Crystal record: CoNi4Cu5 (P-6m2)

The starting structure is that of NiCu (P-6m2), with 1/5 of the Ni replaced by Co in one ordered arrangement.

Method
VASP relaxed the cell in PBEsol, with PBE PAW potentials (Co, Ni, Cu), a 500 eV cutoff, Gaussian smearing of 0.1 eV. A copy was also relaxed with the machine-learned potential PET-OMat-S.

Computing times, on virtual CPUs of a shared server
Method | k-points | One run
PBEsol (VASP) | 14×14×2 | 3.4 min on 8 CPUs
PET-OMat-S | n/a | under 1 s on 1 CPU
One run is the wall time to compute the 10-atom cell from scratch, at fixed geometry with those k-points, plus any analysis of its bands, orbitals and charges, which differs between methods.

The density of states is a broadened average over interpolated bands, and can be 20% or more from the value at the Fermi level itself. The spins were started parallel, and another order may lie lower.

Properties
Property | Method and value
Formation energy (eV/atom) | PBEsol gives 0.052, PET-OMat-S gives 0.050
Spin moment per atom (μB) | PBEsol gives 0.17
Volume per atom (Å³) | PBEsol gives 10.82, PET-OMat-S gives 11.23
Bulk modulus (GPa) | PET-OMat-S gives 176
Density of states at E_F (states/eV per atom) | PBEsol gives 0.91

It has no band gap in PBEsol, and the states at the Fermi level are mainly Ni d. In Quantum ESPRESSO, PBEsol converged to another spin state. The force field EAM disagrees on the bulk modulus, giving 129 GPa.

Stability
At 0 K, PET-OMat-S finds no imaginary vibration at the zone centre. In PBEsol it is unstable against its elements.

Structure
{"space_group": "P-6m2 (No. 187)", "abc_angstrom": [2.466, 2.466, 20.547], "angles": [90, 90, 120], "sites": [["Co", "1f", 0.6667, 0.3333, 0.5], ["Ni", "2i", 0.6667, 0.3333, 0.2992], ["Ni", "2i", 0.6667, 0.3333, 0.0997], ["Cu", "2g", 0, 0, 0.1994], ["Cu", "1a", 0, 0, 0], ["Cu", "2g", 0, 0, 0.399]]}